Relaxed structures: InGaSSe

In a sheet of InGaSSe, every In atom was replaced by Ag, Au or Tl. Each began in the structure of InGaSSe, and the atoms and the in-plane lattice relaxed within its symmetry.

A sheet of AgGaSSe, unstable to distortion according to a learned potential, relaxed in LDA (GPAW):
4
Lattice="3.7005 0 0 -1.8503 3.2048 0 0 0 17.762" pbc="T T F"
Se 0 2.137 6.587
Ag 1.85 1.068 7.786
Ga 1.85 1.068 10.245
S 0 2.137 11.272

A sheet of AuGaSSe, unstable to distortion according to a learned potential, relaxed in LDA (GPAW):
4
Lattice="3.7343 0 0 -1.8672 3.234 0 0 0 17.762" pbc="T T F"
Se 0 2.156 6.62
Au 1.867 1.078 7.791
Ga 1.867 1.078 10.238
S 0 2.156 11.243

A sheet of TlGaSSe, relaxed in LDA (GPAW):
4
Lattice="3.7638 0 0 -1.8819 3.2596 0 0 0 17.9997" pbc="T T F"
Se 0 2.173 6.46
Tl 1.882 1.087 7.935
Ga 1.882 1.087 10.501
S 0 2.173 11.49

A sheet of AgGaSSe, held on the lattice of InGaSSe, relaxed in LDA (GPAW):
4
Lattice="3.7325 0 0 -1.8662 3.2324 0 0 0 18.0325" pbc="T T F"
Se 0 2.155 6.774
Ag 1.866 1.077 7.925
Ga 1.866 1.077 10.384
S 0 2.155 11.397
